Relaxed structures: ScAuGe

Biaxial strain was applied to ScAuGe in the (0001) plane. Positive strain is tensile. The atoms and the rest of the lattice relaxed, so that the only stress is the imposed one.

ScAuGe (P63mc), relaxed in AM05 (VASP):
{"group": "P6_3mc", "cell": {"a": 4.315, "c": 6.765}, "sites": [["Au", "2b", "1/3", "2/3", 0.7002], ["Ge", "2b", "1/3", "2/3", 0.2966], ["Sc", "2a", 0, 0, 0.0025]]}

ScAuGe (P63mc), -1.5% biaxial strain in the (0001) plane, relaxed in PBEsol (our DFT code):
{"group": "P6_3mc", "cell": {"a": 4.245, "c": 6.871}, "sites": [["Au", "2b", "1/3", "2/3", 0.6993], ["Ge", "2b", "1/3", "2/3", 0.2991], ["Sc", "2a", 0, 0, 0.0007]]}

ScAuGe (P63mc), -1.5% biaxial strain in the (0001) plane, relaxed in AM05 (VASP):
{"group": "P6_3mc", "cell": {"a": 4.251, "c": 6.849}, "sites": [["Au", "2b", "1/3", "2/3", 0.6999], ["Ge", "2b", "1/3", "2/3", 0.2982], ["Sc", "2a", 0, 0, 0.001]]}

ScAuGe (P63mc), -1.5% biaxial strain in the (0001) plane, relaxed in r2SCAN (our DFT code):
{"group": "P6_3mc", "cell": {"a": 4.259, "c": 6.993}, "sites": [["Au", "2b", "1/3", "2/3", 0.6972], ["Ge", "2b", "1/3", "2/3", 0.3011], ["Sc", "2a", 0, 0, 0.0009]]}

ScAuGe (P63mc), -3% biaxial strain in the (0001) plane, relaxed in PBEsol (our DFT code):
{"group": "P6_3mc", "cell": {"a": 4.181, "c": 6.97}, "sites": [["Au", "2b", "1/3", "2/3", 0.6988], ["Ge", "2b", "1/3", "2/3", 0.3009], ["Sc", "2a", 0, 0, 0.4995]]}

ScAuGe (P63mc), -3% biaxial strain in the (0001) plane, relaxed in AM05 (VASP):
{"group": "P6_3mc", "cell": {"a": 4.186, "c": 6.946}, "sites": [["Au", "2b", "1/3", "2/3", 0.6993], ["Ge", "2b", "1/3", "2/3", 0.3], ["Sc", "2a", 0, 0, 0.4999]]}

ScAuGe (P63mc), -3% biaxial strain in the (0001) plane, relaxed in r2SCAN (our DFT code):
{"group": "P6_3mc", "cell": {"a": 4.194, "c": 7.094}, "sites": [["Au", "2b", "1/3", "2/3", 0.6973], ["Ge", "2b", "1/3", "2/3", 0.3025], ["Sc", "2a", 0, 0, 0.4994]]}

ScAuGe (P63mc), -4.5% biaxial strain in the (0001) plane, relaxed in PBEsol (our DFT code):
{"group": "P6_3mc", "cell": {"a": 4.116, "c": 7.093}, "sites": [["Au", "2b", "1/3", "2/3", 0.698], ["Ge", "2b", "1/3", "2/3", 0.303], ["Sc", "2a", 0, 0, 0.4982]]}

ScAuGe (P63mc), -4.5% biaxial strain in the (0001) plane, relaxed in AM05 (VASP):
{"group": "P6_3mc", "cell": {"a": 4.121, "c": 7.064}, "sites": [["Au", "2b", "1/3", "2/3", 0.6984], ["Ge", "2b", "1/3", "2/3", 0.302], ["Sc", "2a", 0, 0, 0.4988]]}

ScAuGe (P63mc), -4.5% biaxial strain in the (0001) plane, relaxed in r2SCAN (our DFT code):
{"group": "P6_3mc", "cell": {"a": 4.129, "c": 7.221}, "sites": [["Au", "2b", "1/3", "2/3", 0.6972], ["Ge", "2b", "1/3", "2/3", 0.3041], ["Sc", "2a", 0, 0, 0.498]]}

ScAuGe (P63mc), -4.5% biaxial strain in the (0001) plane, relaxed in PBE (CP2K):
{"group": "P6_3mc", "cell": {"a": 4.165, "c": 7.222}, "sites": [["Au", "2b", "1/3", "2/3", 0.6958], ["Ge", "2b", "1/3", "2/3", 0.3049], ["Sc", "2a", 0, 0, 0.4985]]}

ScAuGe (P63mc), -4.5% biaxial strain in the (0001) plane, other dimensions held, relaxed in PBEsol (our DFT code):
{"group": "P6_3mc", "cell": {"a": 4.116, "c": 6.786}, "sites": [["Au", "2b", "1/3", "2/3", 0.7004], ["Ge", "2b", "1/3", "2/3", 0.3], ["Sc", "2a", 0, 0, 0.4988]]}

ScAuGe (P63mc), -4.5% biaxial strain in the (0001) plane, other dimensions held, relaxed in AM05 (VASP):
{"group": "P6_3mc", "cell": {"a": 4.121, "c": 6.765}, "sites": [["Au", "2b", "1/3", "2/3", 0.7009], ["Ge", "2b", "1/3", "2/3", 0.299], ["Sc", "2a", 0, 0, 0.4993]]}

ScAuGe (P63mc), -4.5% biaxial strain in the (0001) plane, other dimensions held, relaxed in r2SCAN (our DFT code):
{"group": "P6_3mc", "cell": {"a": 4.129, "c": 6.913}, "sites": [["Au", "2b", "1/3", "2/3", 0.6986], ["Ge", "2b", "1/3", "2/3", 0.3017], ["Sc", "2a", 0, 0, 0.4989]]}
